Crystal record: SrMnPbO4 (P212121)

The starting structure is that of BaPbGeO4 (P212121), with Ge replaced by Mn, and Ba replaced by Sr.

VASP relaxed the atoms and the lattice in PBE+U, with PBE PAW potentials (O, Mn_pv, Sr_sv, Pb_d), a 520 eV cutoff, Gaussian smearing of 0.05 eV, U = 3.9 eV on Mn d and 4×3×2 k-points along the computed cell's own vectors. r2SCAN was run once at that geometry, with no U, from the same starting spins. The spins are collinear and spin–orbit coupling is left out, so no moment has an orbital part. An atom's moment is the part within a sphere round it, so the atoms' moments needn't add up to the cell's. In a test, such moments on V to Ni lay typically 0.2 to 0.4 μB from measured ordered moments. In a test, a search of spin orders like the one below ended with antiparallel spins for three in four known antiferromagnets, and with parallel ones for seven in eight ferromagnets.

Computing times, on virtual CPUs of a shared Intel Xeon server
Method | k-points | Work | Runs | Total CPU time
PBE+U (VASP) | 4×3×2 | 1 cell of 28 atoms, relaxed | 7 | 7 h
r2SCAN (VASP) | 4×3×2 | 1 cell of 28 atoms, fixed geometry | 1 | 95 min
A total includes any relaxation, mostly from another method's geometry, and further runs for band edges, spin states, other properties or references, whose cells and meshes can differ.

The PBE+U formation energy is against the pure elements, each relaxed by the same method but with no U on Mn. It includes the fitted corrections of Wang et al. (2021) that the Materials Project uses: −0.687 eV for each O and −1.668 eV for each Mn. In a test on known compounds, such values lay typically 0.05 eV per atom from measured enthalpies, and over 0.18 in one case of ten. It doesn't show whether the crystal is stable against other compounds.

The crystal is orthorhombic (P212121). Its 28-atom cell in extended XYZ format, in Å:
28
Lattice="6.0716 0 0 0 7.3019 0 0 0 10.2761" pbc="T T T"
O 2.672 0.465 9.495
O 5.708 3.186 0.781
O 0.364 6.837 4.357
O 3.4 4.116 5.919
O 4.365 0.294 2.183
O 1.33 3.357 8.093
O 4.742 7.008 7.321
O 1.706 3.945 2.955
O 3.715 5.524 0.423
O 0.679 5.429 9.853
O 5.393 1.778 5.561
O 2.357 1.873 4.715
O 1.732 0.008 1.967
O 4.767 3.643 8.309
O 1.304 7.294 7.105
O 4.34 3.659 3.171
Mn 3.154 7.177 0.865
Mn 0.118 3.776 9.411
Mn 5.954 0.125 6.003
Mn 2.918 3.526 4.273
Sr 2.937 5.466 8.171
Sr 5.973 5.487 2.105
Sr 0.098 1.836 3.033
Sr 3.134 1.815 7.243
Pb 2.792 7.016 4.045
Pb 5.828 3.937 6.231
Pb 0.244 0.286 9.183
Pb 3.28 3.365 1.093

Spin moments in μB, in the same order of atoms:
PBE+U: −0.02 −0.02 −0.02 −0.02 −0.01 −0.01 −0.01 −0.01 −0.06 −0.06 −0.06 −0.06 −0.06 −0.06 −0.06 −0.06 3.02 3.02 3.02 3.02 0.00 0.00 0.00 0.00 0.02 0.02 0.02 0.02
r2SCAN: 0.05 0.05 0.05 0.05 0.06 0.06 0.06 0.06 −0.01 −0.01 −0.01 −0.01 −0.01 −0.01 −0.01 −0.01 2.72 2.72 2.72 2.72 0.00 0.00 0.00 0.00 0.02 0.02 0.02 0.02

Net spin moment of the 28-atom cell: PBE+U gives 12.00 μB, r2SCAN gives 12.01 μB
Formation energy: PBE+U gives −2.079 eV/atom
Volume: PBE+U gives 16.27 Å³ per atom

In PBE+U the state given has parallel spins, and a gap at the computed k-points. Its spins started with sizes of 5 μB on Mn. The crystal was first relaxed from a start with parallel spins, and two other patterns of signs were then tried at that geometry. The first state is the one given. The nearest other had antiparallel spins that cancel, and lay 3 meV per atom of Mn above it. So small a difference leaves the true order open. The relaxation kept the symmetry of the atoms and their starting spins. Any distortions of under 0.02 Å were then averaged out.